Crystal record: Sc4IrCoAu2 (R-3m)

This crystal was built from Sc4IrCoNi2 (R-3m) by replacing Ni by Au.

PBEsol: plane-wave DFT (Quantum ESPRESSO), gave the structure
MACE-MPA-0: machine-learned potential, relaxed for itself
r2SCAN: meta-GGA DFT (VASP), at the PBEsol geometry

Computing times, on virtual CPUs of a shared Intel Xeon server
Method | k-points | One run
PBEsol (Quantum ESPRESSO) | 9×9×9 | 4.7 min on 16 CPUs
r2SCAN (VASP) | 9×9×9 | not given
MACE-MPA-0 | n/a | under 1 s on 1 CPU
PBEsol+DMFT (w2dynamics) | 8×8×8 | not given
One run is the wall time to compute the 8-atom cell from scratch, at fixed geometry with those k-points, plus any analysis of its bands, orbitals and charges, which differs between methods. DMFT's k-points and times are for primitive cells, which can have fewer atoms, and one run covers its bands and all the iterations of its loop.

The density of states is a broadened average over interpolated bands, and can be 20% or more from the value at the Fermi level itself. The spins were started parallel, and another order may lie lower.

The crystal is trigonal (R-3m). Its primitive cell in POSCAR format:
Sc4IrCoAu2
1.0
2.2992 3.9822 0
-2.2992 3.9822 0
0 -2.6548 7.516
Sc Co Au Ir
4 1 2 1
Direct
0.1244 0.1244 0.3733
0.8756 0.8756 0.6267
0.3745 0.3745 0.1235
0.6255 0.6255 0.8765
0 0 0
0.2515 0.2515 0.7546
0.7485 0.7485 0.2454
0.5 0.5 0.5

Property | PBEsol | MACE-MPA-0 | r2SCAN
Formation energy (eV/atom) | −0.690 | −0.692 | n/a
Spin moment per atom (μB) | 0.06 | n/a | 0.10
Volume per atom (Å³) | 17.20 | 17.77 | n/a
Bulk modulus (GPa) | n/a | 112 | n/a
Density of states at E_F (states/eV per atom) | 0.64 | n/a | 0.53

It has no band gap in PBEsol. Dynamical mean-field theory (PBEsol+DMFT in w2dynamics; U = 7.3 eV and J = 0.88 eV on Co d) describes the paramagnet at 600 K. Such results depend on U and J. The paramagnet is a Fermi liquid. It has a mass enhancement of 1.3 and no large unscreened d moment.

At 0 K, MACE-MPA-0 finds no imaginary vibration in a supercell of 64 atoms.